Relaxed structures: ZnO

One point defect at a time was put into ZnO: O vacancy; Zn vacancy; Li interstitial. The perfect cell has 36 atoms. Its lattice was held, and the atoms relaxed.

A neutral Li interstitial in ZnO (P63mc), 36-atom cell, relaxed in PBE (VASP):
{"group": "R3m", "cell": {"a": 9.861, "c": 15.918}, "sites": [["Li", "3a", 0, 0, 0.9113], ["O", "9b", 0.106, 0.212, 0.8709], ["O", "9b", 0.11, 0.2201, 0.5356], ["O", "9b", 0.111, 0.2219, 0.1995], ["O", "9b", 0.2153, 0.1077, 0.3694], ["O", "9b", 0.2201, 0.11, 0.0348], ["O", "9b", 0.2217, 0.4434, 0.3655], ["Zn", "9b", 0.0993, 0.5497, 0.6683], ["Zn", "9b", 0.1093, 0.5546, 0.3277], ["Zn", "9b", 0.1107, 0.2215, 0.325], ["Zn", "9b", 0.2158, 0.4315, 0.4887], ["Zn", "9b", 0.2199, 0.4399, 0.8287], ["Zn", "9b", 0.2209, 0.1104, 0.4956]]}
